Hexagonal Tb2NdMn11B4 from first principles

The starting structure is that of Tb3Co11B4 (P6/mmm), with the Tb on one of its sites replaced by Nd, and Co replaced by Mn.

Method
VASP relaxed the atoms and the lattice in PBE, with PBE PAW potentials (B, Mn_pv, Nd_3, Tb_3), a 520 eV cutoff, Gaussian smearing of 0.1 eV and 6×6×3 k-points along the computed cell's own vectors. The spins are collinear and spin–orbit coupling is left out, so no moment has an orbital part. An atom's moment is the part within a sphere round it, so the atoms' moments needn't add up to the cell's. In a test, such moments on V to Ni lay typically 0.2 to 0.4 μB from measured ordered moments. In a test, a search of spin orders like the one below ended with antiparallel spins for three in four known antiferromagnets, and with parallel ones for seven in eight ferromagnets.

Computing times, on virtual CPUs of a shared Intel Xeon server
Method | k-points | Work | Runs | Total CPU time
PBE (VASP) | 6×6×3 | 1 cell of 18 atoms, relaxed | 5 | 6.8 h
A total includes any relaxation, mostly from another method's geometry, and further runs for band edges, spin states, other properties or references, whose cells and meshes can differ.

The 4f electrons of Nd are frozen in the core, as in Nd³⁺, so no computed moment includes theirs. By Hund's rules the free ion has 3.27 μB, from spin and orbit together, and a crystal's field can lower that. The 4f electrons of Tb are frozen in the core, as in Tb³⁺, so no computed moment includes theirs. By Hund's rules the free ion has 9 μB, from spin and orbit together, and a crystal's field can lower that. The PBE formation energy is against the pure elements, each relaxed by the same method, and has no fitted corrections. In a test on known compounds, such values lay typically 0.05 eV per atom from measured enthalpies, and over 0.18 in one case of ten. It doesn't show whether the crystal is stable against other compounds.

Structure
The crystal is hexagonal, P6/mmm (No. 191), with a = 5.239 Å, c = 9.996 Å. These and the sites are of the conventional cell, and the computed one has 18 atoms.

Element | Site | Position | Spin moment in PBE, without the 4f electrons of Nd and Tb (μB)
B | 4h | 1/3, 2/3, 0.3501 | −0.13
Mn | 2c | 1/3, 2/3, 0 | −2.73
Mn | 3g | 0, 1/2, 1/2 | 1.93
Mn | 6i | 0, 1/2, 0.2031 | 2.01
Nd | 1a | 0, 0, 0 | −0.13
Tb | 2e | 0, 0, 0.3439 | −0.10

Results
Property | Method and value
Net spin moment of the 18-atom cell, without the 4f electrons of Nd and Tb | PBE gives 11.77 μB
Formation energy | PBE gives −0.173 eV/atom
Volume | PBE gives 13.20 Å³ per atom

In PBE the state given has antiparallel spins that don't cancel, and no gap or one of under 0.1 eV. Its spins started with sizes of 4 μB on Mn. The crystal was first relaxed from a start with parallel spins, and two other patterns of signs were then tried at that geometry. The first state is the one given. The nearest other had antiparallel spins that don't cancel, with a net moment of 0.39 μB for this cell, and lay 80 meV per atom of Mn above it. An order that wasn't tried may lie lower. The relaxation kept the symmetry of the atoms and their starting spins. Any distortions of under 0.02 Å were then averaged out.